Relaxed structures: MnTe

A uniaxial stress strained MnTe along [11-20]. Positive strain is tensile. The atoms and the rest of the lattice relaxed, so that the only stress is the imposed one.

MnTe (P63/mmc), -2% uniaxial strain along [11-20], spin-polarized, not the ground state, relaxed in PBEsol (VASP) (doubtful):
{"group": "Cmcm", "cell": {"a": 4.035, "b": 7.183, "c": 5.699}, "sites": [["Mn", "4a", 0, 0, 0], ["Te", "4c", 0, 0.3314, 0.25]]}

MnTe (P63/mmc), -1% uniaxial strain along [11-20], spin-polarized, not the ground state, relaxed in PBEsol (VASP) (doubtful):
{"group": "Cmcm", "cell": {"a": 4.076, "b": 7.156, "c": 5.69}, "sites": [["Mn", "4a", 0, 0, 0], ["Te", "4c", 0, 0.3324, 0.25]]}

MnTe (P63/mmc), +1% uniaxial strain along [11-20], spin-polarized, not the ground state, relaxed in PBEsol (VASP) (doubtful):
{"group": "Cmcm", "cell": {"a": 4.159, "b": 7.11, "c": 5.664}, "sites": [["Mn", "4a", 0, 0, 0], ["Te", "4c", 0, 0.3342, 0.75]]}

MnTe (P63/mmc), +2% uniaxial strain along [11-20], spin-polarized, not the ground state, relaxed in PBEsol (VASP) (doubtful):
{"group": "Cmcm", "cell": {"a": 4.2, "b": 7.088, "c": 5.648}, "sites": [["Mn", "4a", 0, 0, 0], ["Te", "4c", 0, 0.3351, 0.75]]}

MnTe (P63/mmc), +2% uniaxial strain along [11-20], other dimensions held, spin-polarized, not the ground state, relaxed in PBEsol (VASP) (doubtful):
{"group": "Cmcm", "cell": {"a": 4.2, "b": 7.132, "c": 5.679}, "sites": [["Mn", "4a", 0, 0, 0], ["Te", "4c", 0, 0.3346, 0.75]]}
